Tetragonal Mg3Ge2 from first principles

This crystal was built from Mg3Si2 (P4/mbm) by replacing Si by Ge.

How was it computed?
r2SCAN: meta-GGA DFT (VASP), gave the structure
HSE06: hybrid DFT (VASP), at the r2SCAN geometry
PET-OMAD-S: machine-learned potential, relaxed for itself
TM: meta-GGA DFT (VASP), relaxed for itself

Computing times, on virtual CPUs of a shared Intel Xeon server
Method | k-points | One run
r2SCAN (VASP) | 5×5×8 | not given
r2SCAN (GPAW) | 5×5×8 | 2.9 min on 4 CPUs
LAK (VASP) | 5×5×8 | not given
TM (VASP) | 5×5×8 | not given
HSE06 (VASP) | 6×6×8 | not given
PET-OMAD-S | n/a | under 1 s on 1 CPU
One run is the wall time to compute the 10-atom cell from scratch, at fixed geometry with those k-points, plus any analysis of its bands, orbitals and charges, which differs between methods. HSE06 (VASP) takes its exact exchange from every second k-point along each axis.

HSE06 tends to make a metal's bands too wide and its moments too large, so a GGA is often nearer to measurement. TM is Tao and Mo's meta-GGA, which comes from an expansion of the density matrix. The density of states is a broadened average over interpolated bands, and can be 20% or more from the value at the Fermi level itself.

Where are the atoms?
The crystal is tetragonal (P4/mbm). Its primitive cell in POSCAR format:
Mg3Ge2
1.0
6.9512 0 0
0 6.9512 0
0 0 4.0891
Mg Ge
6 4
Direct
0 0 0
0.5 0.5 0
0.1744 0.6744 0.5
0.8256 0.3256 0.5
0.3256 0.1744 0.5
0.6744 0.8256 0.5
0.3736 0.8736 0
0.6264 0.1264 0
0.1264 0.3736 0
0.8736 0.6264 0

What does the calculation predict?
Method | Formation energy (eV/atom) | Volume per atom (Å³) | Bulk modulus (GPa) | Density of states within 0.4 eV of E_F (states/eV per atom)
r2SCAN | −0.164 | 19.76 | n/a | 0.27
HSE06 | n/a | n/a | n/a | 0.22
PET-OMAD-S | −0.166 | 19.80 | 53 | n/a
TM | −0.176 | 19.32 | n/a | 0.30

It has no band gap in r2SCAN. It has none in HSE06 either.

What is known of its stability?
At 0 K, PET-OMAD-S finds a vibration that is very soft or unstable.